Relaxed structures: ZrTi3NbN5

One point defect at a time was put into ZrTi3NbN5: N vacancy (site 2 of 5); Zr-on-Ti antisite (site 1 of 3); Nb vacancy. The perfect cell has 40 atoms. Its lattice was held, and the atoms relaxed.

ZrTi3NbN5 (R3m), relaxed in r2SCAN:
{"group": "R3m", "cell": {"a": 3.065, "c": 37.769}, "sites": [["N", "3a", 0, 0, 0.099], ["N", "3a", 0, 0, 0.2992], ["N", "3a", 0, 0, 0.4959], ["N", "3a", 0, 0, 0.7027], ["N", "3a", 0, 0, 0.9031], ["Nb", "3a", 0, 0, 0.0008], ["Ti", "3a", 0, 0, 0.4006], ["Ti", "3a", 0, 0, 0.6014], ["Ti", "3a", 0, 0, 0.7979], ["Zr", "3a", 0, 0, 0.1994]]}

ZrTi3NbN5 (R3m), relaxed in PBEsol:
{"group": "R3m", "cell": {"a": 3.045, "c": 37.486}, "sites": [["N", "3a", 0, 0, 0.0968], ["N", "3a", 0, 0, 0.2975], ["N", "3a", 0, 0, 0.5042], ["N", "3a", 0, 0, 0.7006], ["N", "3a", 0, 0, 0.901], ["Nb", "3a", 0, 0, 0.9992], ["Ti", "3a", 0, 0, 0.2022], ["Ti", "3a", 0, 0, 0.3986], ["Ti", "3a", 0, 0, 0.5994], ["Zr", "3a", 0, 0, 0.8006]]}

A neutral N vacancy (site 2 of 5) in ZrTi3NbN5 (R3m), 40-atom cell, relaxed in r2SCAN:
{"group": "R3m", "cell": {"a": 6.13, "c": 37.769}, "sites": [["N", "3a", 0, 0, 0.0989], ["N", "3a", 0, 0, 0.3004], ["N", "3a", 0, 0, 0.4959], ["N", "3a", 0, 0, 0.7043], ["N", "9b", 0.0011, 0.5006, 0.0991], ["N", "9b", 0.1672, 0.3343, 0.2366], ["N", "9b", 0.1674, 0.3347, 0.8292], ["N", "9b", 0.1689, 0.3378, 0.0351], ["N", "9b", 0.1708, 0.3415, 0.6314], ["Nb", "3a", 0, 0, 0.0017], ["Nb", "9b", 0.1768, 0.3537, 0.3335], ["Ti", "3a", 0, 0, 0.4003], ["Ti", "3a", 0, 0, 0.6012], ["Ti", "3a", 0, 0, 0.7974], ["Ti", "9b", 0.0038, 0.5019, 0.798], ["Ti", "9b", 0.168, 0.3361, 0.7342], ["Ti", "9b", 0.1734, 0.3468, 0.9357], ["Zr", "3a", 0, 0, 0.2], ["Zr", "9b", 0.0018, 0.5009, 0.1993]]}

A neutral N vacancy (site 2 of 5) in ZrTi3NbN5 (R3m), 40-atom cell, relaxed in PBEsol:
{"group": "R3m", "cell": {"a": 6.09, "c": 37.486}, "sites": [["N", "3a", 0, 0, 0.0042], ["N", "3a", 0, 0, 0.1997], ["N", "3a", 0, 0, 0.4011], ["N", "3a", 0, 0, 0.7966], ["N", "9b", 0.0005, 0.5002, 0.0041], ["N", "9b", 0.0007, 0.5004, 0.5967], ["N", "9b", 0.0036, 0.5018, 0.7982], ["N", "9b", 0.0065, 0.5033, 0.2016], ["N", "9b", 0.167, 0.334, 0.7343], ["Nb", "3a", 0, 0, 0.4986], ["Nb", "9b", 0.0136, 0.5068, 0.4997], ["Ti", "3a", 0, 0, 0.0995], ["Ti", "3a", 0, 0, 0.7026], ["Ti", "3a", 0, 0, 0.8989], ["Ti", "9b", 0.002, 0.501, 0.0992], ["Ti", "9b", 0.0142, 0.5071, 0.8974], ["Ti", "9b", 0.1683, 0.3366, 0.0354], ["Zr", "3a", 0, 0, 0.3], ["Zr", "9b", 0.1684, 0.3368, 0.6342]]}

A neutral Zr-on-Ti antisite (site 1 of 3) in ZrTi3NbN5 (R3m), 40-atom cell, relaxed in r2SCAN:
{"group": "R3m", "cell": {"a": 6.13, "c": 37.769}, "sites": [["N", "3a", 0, 0, 0.2012], ["N", "3a", 0, 0, 0.4032], ["N", "3a", 0, 0, 0.5992], ["N", "3a", 0, 0, 0.7967], ["N", "3a", 0, 0, 0.9956], ["N", "9b", 0.0037, 0.5019, 0.2041], ["N", "9b", 0.0058, 0.5029, 0.4017], ["N", "9b", 0.167, 0.3341, 0.3286], ["N", "9b", 0.1671, 0.3341, 0.9324], ["N", "9b", 0.1699, 0.3399, 0.1347], ["Nb", "3a", 0, 0, 0.5012], ["Nb", "9b", 0.0258, 0.5129, 0.5017], ["Ti", "3a", 0, 0, 0.2979], ["Ti", "3a", 0, 0, 0.9006], ["Ti", "9b", 0.0006, 0.5003, 0.1008], ["Ti", "9b", 0.0007, 0.5003, 0.9011], ["Ti", "9b", 0.1671, 0.3342, 0.6309], ["Zr", "3a", 0, 0, 0.102], ["Zr", "3a", 0, 0, 0.6988], ["Zr", "9b", 0.1678, 0.3356, 0.0319]]}

A neutral Zr-on-Ti antisite (site 1 of 3) in ZrTi3NbN5 (R3m), 40-atom cell, relaxed in PBEsol:
{"group": "R3m", "cell": {"a": 6.09, "c": 37.486}, "sites": [["N", "3a", 0, 0, 0.0968], ["N", "3a", 0, 0, 0.2987], ["N", "3a", 0, 0, 0.5045], ["N", "3a", 0, 0, 0.7023], ["N", "3a", 0, 0, 0.9009], ["N", "9b", 0.0001, 0.5001, 0.5048], ["N", "9b", 0.0006, 0.5003, 0.901], ["N", "9b", 0.008, 0.504, 0.6986], ["N", "9b", 0.1678, 0.3355, 0.6296], ["N", "9b", 0.1702, 0.3404, 0.4315], ["Nb", "3a", 0, 0, 0.9984], ["Nb", "9b", 0.1763, 0.3526, 0.3317], ["Ti", "3a", 0, 0, 0.2022], ["Ti", "3a", 0, 0, 0.5993], ["Ti", "9b", 0.0006, 0.5003, 0.3991], ["Ti", "9b", 0.001, 0.5005, 0.2025], ["Ti", "9b", 0.1669, 0.3338, 0.9324], ["Zr", "3a", 0, 0, 0.3981], ["Zr", "3a", 0, 0, 0.8014], ["Zr", "9b", 0.0017, 0.5009, 0.8014]]}

A neutral Nb vacancy in ZrTi3NbN5 (R3m), 40-atom cell, relaxed in r2SCAN:
{"group": "R3m", "cell": {"a": 6.13, "c": 37.769}, "sites": [["N", "3a", 0, 0, 0.0982], ["N", "3a", 0, 0, 0.3007], ["N", "3a", 0, 0, 0.4956], ["N", "3a", 0, 0, 0.7036], ["N", "3a", 0, 0, 0.9036], ["N", "9b", 0.0003, 0.5002, 0.4958], ["N", "9b", 0.0019, 0.501, 0.9037], ["N", "9b", 0.0072, 0.5036, 0.2997], ["N", "9b", 0.1671, 0.3342, 0.432], ["N", "9b", 0.1721, 0.3442, 0.0352], ["Nb", "9b", 0.1722, 0.3445, 0.3342], ["Ti", "3a", 0, 0, 0.4022], ["Ti", "3a", 0, 0, 0.5992], ["Ti", "3a", 0, 0, 0.7965], ["Ti", "9b", 0.0021, 0.501, 0.7979], ["Ti", "9b", 0.0098, 0.5049, 0.6035], ["Ti", "9b", 0.171, 0.342, 0.7317], ["Zr", "3a", 0, 0, 0.2004], ["Zr", "9b", 0.0002, 0.5001, 0.1994]]}

A neutral Nb vacancy in ZrTi3NbN5 (R3m), 40-atom cell, relaxed in PBEsol:
{"group": "R3m", "cell": {"a": 6.09, "c": 37.486}, "sites": [["N", "3a", 0, 0, 0.0962], ["N", "3a", 0, 0, 0.2975], ["N", "3a", 0, 0, 0.5043], ["N", "3a", 0, 0, 0.7001], ["N", "3a", 0, 0, 0.9016], ["N", "9b", 0.0014, 0.5007, 0.9015], ["N", "9b", 0.0075, 0.5037, 0.2983], ["N", "9b", 0.1667, 0.3334, 0.8376], ["N", "9b", 0.1673, 0.3347, 0.4296], ["N", "9b", 0.1701, 0.3403, 0.0332], ["Nb", "9b", 0.002, 0.501, 0.999], ["Ti", "3a", 0, 0, 0.2035], ["Ti", "3a", 0, 0, 0.4003], ["Ti", "3a", 0, 0, 0.5979], ["Ti", "9b", 0.0089, 0.5045, 0.6016], ["Ti", "9b", 0.1675, 0.3349, 0.5356], ["Ti", "9b", 0.1713, 0.3425, 0.7299], ["Zr", "3a", 0, 0, 0.7996], ["Zr", "9b", 0.0001, 0.5001, 0.8005]]}
